Crystal record: Ge4Sn2Te3Se3 (C2/m)

Ge4Sn2Te3Se3 was derived from Pb2SnSe3 (C2/m; itself made from PbSe by substitution) by replacing 50% of the Se by Te in an ordered pattern, then replacing Pb by Ge.

VASP relaxed the cell in r2SCAN, with PBE PAW potentials (Ge_d, Se, Sn_d, Te), a 500 eV cutoff, Gaussian smearing of 0.02 eV. That geometry also served for the hybrid HSE06 (VASP). A copy was also relaxed with PBEsol (GPAW) and the machine-learned potential PET-OMat-S.

Computing times, on virtual CPUs of a shared Intel Xeon server
Method | k-points | One run
r2SCAN (VASP) | 6×4×6 | not given
r2SCAN (GPAW) | 6×4×6 | 13 min on 8 CPUs
PBEsol (GPAW) | 6×4×6 | 4 min on 8 CPUs
Hartree-Fock (VASP) | 4×2×4 | not given
HSE06 (VASP) | 4×2×4 | not given
PET-OMat-S | n/a | under 1 s on 1 CPU
One run is the wall time to compute the 12-atom cell from scratch, at fixed geometry with those k-points, plus any analysis of its bands, orbitals and charges, which differs between methods.

A machine-learned potential finds that this structure, once disturbed, distorts and gains at least 21 meV per atom. Spin-orbit coupling is left out of the properties listed below, though the crystal holds Te.

data_Ge4Sn2Te3Se3
_symmetry_space_group_name_H-M 'C2/m'
_symmetry_Int_Tables_number 12
_cell_length_a 21.987
_cell_length_b 4.192
_cell_length_c 7.416
_cell_angle_alpha 90
_cell_angle_beta 107.94
_cell_angle_gamma 90
loop_
_atom_site_label
_atom_site_fract_x
_atom_site_fract_y
_atom_site_fract_z
Te1 0.8278 0 0.1553
Se1 0.662 0 0.2988
Te2 0 0 0
Se2 0 0.5 0.5
Sn1 0.0789 0 0.4154
Ge1 0.4089 0 0.0555
Ge2 0.2358 0 0.2286

Sn has 4 Se at 2.91 to 3.08 and 2 Te at 3.03 to 3.21 Å.

At 0 K, PET-OMat-S finds it unstable, with imaginary vibration at the zone centre (down to 70i cm⁻¹).

Method | Band gap (eV) | Formation energy (eV/atom) | Volume per atom (Å³) | Bulk modulus (GPa)
r2SCAN | 0.29 | −0.140 | 27.09 | n/a
HSE06 | 0.45 | n/a | n/a | n/a
PBEsol | 0.00 | −0.209 | 25.27 | n/a
PET-OMat-S | n/a | −0.202 | 27.40 | 28

The r2SCAN gap is so narrow that the bands may be crossed or inverted.